Relaxed structures: CsNaMg2Sb2

In CsNaMg2Sb2, a fraction x of the Sb atoms was replaced by As. Every composition used one cell of 12 atoms with 4 of these sites, and the atoms and the lattice relaxed.

CsNaMg2Sb2 (P4mm), relaxed in optPBE-vdW (VASP):
{"group": "P4mm", "cell": {"a": 4.755, "c": 9.243}, "sites": [["Cs", "1b", 0.5, 0.5, 0.0027], ["Mg", "2c", 0, 0.5, 0.6228], ["Na", "1a", 0, 0, 0.3561], ["Sb", "1a", 0, 0, 0.8005], ["Sb", "1b", 0.5, 0.5, 0.4268]]}

CsNaMg2Sb2 (P4mm), relaxed in LDA (SIESTA):
{"group": "P4mm", "cell": {"a": 4.657, "c": 8.873}, "sites": [["Cs", "1a", 0, 0, 0.9997], ["Mg", "2c", 0, 0.5, 0.6243], ["Na", "1b", 0.5, 0.5, 0.3505], ["Sb", "1a", 0, 0, 0.4235], ["Sb", "1b", 0.5, 0.5, 0.8093]]}

Cs2Na2Mg4Sb3As (I4mm), relaxed in r2SCAN (our DFT code):
{"group": "I4mm", "cell": {"a": 6.629, "c": 18.198}, "sites": [["As", "2a", 0, 0, 0.2249], ["Cs", "2a", 0, 0, 0.0066], ["Cs", "2a", 0, 0, 0.4984], ["Mg", "8c", 0.2439, 0.2439, 0.3093], ["Na", "4b", 0, 0.5, 0.1788], ["Sb", "2a", 0, 0, 0.711], ["Sb", "4b", 0, 0.5, 0.3981]]}

Cs2Na2Mg4Sb3As (I4mm), relaxed in optPBE-vdW (VASP):
{"group": "I4mm", "cell": {"a": 6.65, "c": 18.158}, "sites": [["As", "2a", 0, 0, 0.2229], ["Cs", "2a", 0, 0, 0.0086], ["Cs", "2a", 0, 0, 0.4993], ["Mg", "8c", 0.244, 0.244, 0.3096], ["Na", "4b", 0, 0.5, 0.1757], ["Sb", "2a", 0, 0, 0.7096], ["Sb", "4b", 0, 0.5, 0.4008]]}

CsNaMg2SbAs (Imm2), relaxed in PBEsol (our DFT code):
{"group": "Imm2", "cell": {"a": 6.47, "b": 6.522, "c": 17.654}, "sites": [["As", "2a", 0, 0, 0.7766], ["As", "2b", 0, 0.5, 0.106], ["Cs", "2a", 0, 0, 0.5041], ["Cs", "2a", 0, 0, 0.9953], ["Mg", "8e", 0.2494, 0.261, 0.1879], ["Na", "2b", 0, 0.5, 0.3272], ["Na", "2b", 0, 0.5, 0.8208], ["Sb", "2a", 0, 0, 0.2905], ["Sb", "2b", 0, 0.5, 0.5962]]}

CsNaMg2SbAs (Imm2), relaxed in optPBE-vdW (VASP):
{"group": "Imm2", "cell": {"a": 6.524, "b": 6.586, "c": 18.048}, "sites": [["As", "2a", 0, 0, 0.7765], ["As", "2b", 0, 0.5, 0.1079], ["Cs", "2a", 0, 0, 0.5026], ["Cs", "2a", 0, 0, 0.9927], ["Mg", "8e", 0.2494, 0.2613, 0.1885], ["Na", "2b", 0, 0.5, 0.3259], ["Na", "2b", 0, 0.5, 0.8199], ["Sb", "2a", 0, 0, 0.2909], ["Sb", "2b", 0, 0.5, 0.5981]]}

CsNaMg2SbAs (Imm2), relaxed in LDA (SIESTA):
{"group": "Imm2", "cell": {"a": 6.408, "b": 6.457, "c": 17.277}, "sites": [["As", "2a", 0, 0, 0.7787], ["As", "2b", 0, 0.5, 0.1028], ["Cs", "2a", 0, 0, 0.5041], ["Cs", "2a", 0, 0, 0.9941], ["Mg", "8e", 0.2491, 0.2602, 0.1877], ["Na", "2b", 0, 0.5, 0.3294], ["Na", "2b", 0, 0.5, 0.8229], ["Sb", "2a", 0, 0, 0.2922], ["Sb", "2b", 0, 0.5, 0.5935]]}

Cs2Na2Mg4SbAs3 (I4mm), relaxed in PBEsol (our DFT code):
{"group": "I4mm", "cell": {"a": 6.384, "c": 17.536}, "sites": [["As", "2a", 0, 0, 0.2238], ["As", "4b", 0, 0.5, 0.3963], ["Cs", "2a", 0, 0, 0.0016], ["Cs", "2a", 0, 0, 0.494], ["Mg", "8c", 0.2454, 0.2454, 0.3142], ["Na", "4b", 0, 0.5, 0.1768], ["Sb", "2a", 0, 0, 0.709]]}

Cs2Na2Mg4SbAs3 (I4mm), relaxed in optPBE-vdW (VASP):
{"group": "I4mm", "cell": {"a": 6.441, "c": 17.905}, "sites": [["As", "2a", 0, 0, 0.2239], ["As", "4b", 0, 0.5, 0.3945], ["Cs", "2a", 0, 0, 0.0044], ["Cs", "2a", 0, 0, 0.4955], ["Mg", "8c", 0.2453, 0.2453, 0.3137], ["Na", "4b", 0, 0.5, 0.1777], ["Sb", "2a", 0, 0, 0.7086]]}

CsNaMg2As2 (P4mm), relaxed in optPBE-vdW (VASP):
{"group": "P4mm", "cell": {"a": 4.497, "c": 8.744}, "sites": [["As", "1a", 0, 0, 0.4369], ["As", "1b", 0.5, 0.5, 0.7912], ["Cs", "1a", 0, 0, 0.0054], ["Mg", "2c", 0, 0.5, 0.6236], ["Na", "1b", 0.5, 0.5, 0.351]]}
